Y5AgS4 (C2/m)

This crystal was built from Y5AgSe4 (C2/m) by replacing Se by S.

Method
r2SCAN: meta-GGA DFT (VASP), gave the structure
PBEsol: plane-wave DFT (GPAW), relaxed for itself
PET-MAD-S 1.6: machine-learned potential, relaxed for itself

Computing times, on virtual CPUs of a shared Intel Xeon server
Method | k-points | One run
r2SCAN (VASP) | 9×9×9 | not given
PBEsol (GPAW) | 9×9×9 | 12 min on 8 CPUs
v2-sregTM (VASP) | 9×9×9 | not given
PET-MAD-S 1.6 | n/a | under 1 s on 1 CPU
One run is the wall time to compute the 10-atom cell from scratch, at fixed geometry with those k-points, plus any analysis of its bands, orbitals and charges, which differs between methods.

The formation energy's elemental references include the S8 molecule. The density of states is a broadened average over interpolated bands, and can be 20% or more from the value at the Fermi level itself. The k-mesh alone can make changes of about 3% in the density of states, so its trend here is hardly resolved.

Properties
Formation energy (eV/atom): r2SCAN gives −1.863, PBEsol gives −1.763, PET-MAD-S 1.6 gives −1.861
Volume per atom (Å³): r2SCAN gives 22.10, PBEsol gives 21.15, PET-MAD-S 1.6 gives 22.20
Bulk modulus (GPa): PET-MAD-S 1.6 gives 81
Density of states within 0.4 eV of E_F (states/eV per atom): r2SCAN gives 0.46, PBEsol gives 0.48

It has no band gap in r2SCAN, and the states at the Fermi level are mainly Y d.

Stability
At 0 K, PET-MAD-S 1.6 finds it unstable, with imaginary vibration in a supercell of 40 atoms (down to 46i cm⁻¹).

Structure
The crystal is monoclinic (C2/m). Its primitive cell in extended XYZ format, in Å:
10
Lattice="0 -3.9148 0 -6.6291 1.9574 0.0102 -1.704 1.9574 -8.5145" pbc="T T T"
S -2.951 -1.957 -1.754
S -5.382 1.957 -6.75
S -5.964 0 -3.435
S -2.369 0 -5.069
Y -4.167 1.957 -4.252
Y -7.168 0 -5.902
Y -1.165 0 -2.602
Y -3.645 0 -7.608
Y -4.688 0 -0.896
Ag 0 0 0